Ti4MoCu3 (P4/mmm)

Ti4MoCu3 was derived from Ti4MoRu3 (P4/mmm) by replacing Ru by Cu.

PBEsol: plane-wave DFT (our DFT code), gave the structure
HSE06: hybrid DFT (our DFT code), at the PBEsol geometry
SevenNet-l3i5: machine-learned potential, relaxed for itself

Computing times, on virtual CPUs of a shared AMD EPYC server
Method | k-points | One run
PBEsol (our DFT code) | 13×13×3 | 51 s on 1 CPU
r2SCAN (Quantum ESPRESSO) | 13×13×3 | not given
HSE06 (our DFT code) | 11×11×3 | 2.7 min on 12 CPUs
HSE12s (our DFT code) | 11×11×3 | 91 s on 12 CPUs
SevenNet-l3i5 | n/a | under 1 s on 1 CPU
One run is the wall time to compute the 8-atom cell from scratch, at fixed geometry with those k-points, plus any analysis of its bands, orbitals and charges, which differs between methods.

HSE06 tends to make a metal's bands too wide and its moments too large, so a GGA is often nearer to measurement. The density of states is a broadened average over interpolated bands, and can be 20% or more from the value at the Fermi level itself. Bulk Ti4MoCu3 was computed with parallel spins. At its relaxed geometry under PBEsol, one antiparallel start ends within 15 meV per magnetic atom, so the true order is left open.

Property | PBEsol | HSE06 | SevenNet-l3i5
Formation energy (eV/atom) | −0.093 | n/a | −0.102
Spin moment per atom (μB) | 0.21 | 0.30 | n/a
Volume per atom (Å³) | 14.39 | n/a | 14.99
Bulk modulus (GPa) | 148 | n/a | 127
Density of states at E_F (states/eV per atom) | 1.02 | 0.59 | n/a
Shear modulus (GPa) | 45 | n/a | 34

It has no band gap in PBEsol, and the states at the Fermi level are mainly Ti d. It has none in HSE06 or HSE12s either.

At 0 K, PBEsol finds no imaginary vibration at the zone centre, though SevenNet-l3i5 finds a vibration that is very soft or unstable.

The crystal is tetragonal (P4/mmm). Its primitive cell in JSON:
{"lattice_angstrom": [[3.113, 0.0, 0.0], [0.0, 3.113, 0.0], [0.0, 0.0, 11.8767]], "species": ["Ti", "Ti", "Ti", "Ti", "Mo", "Cu", "Cu", "Cu"], "fractional": [[0.0, 0.0, 0.1241], [0.0, 0.0, 0.8759], [0.0, 0.0, 0.3768], [0.0, 0.0, 0.6232], [0.5, 0.5, 0.0], [0.5, 0.5, 0.5], [0.5, 0.5, 0.2523], [0.5, 0.5, 0.7477]]}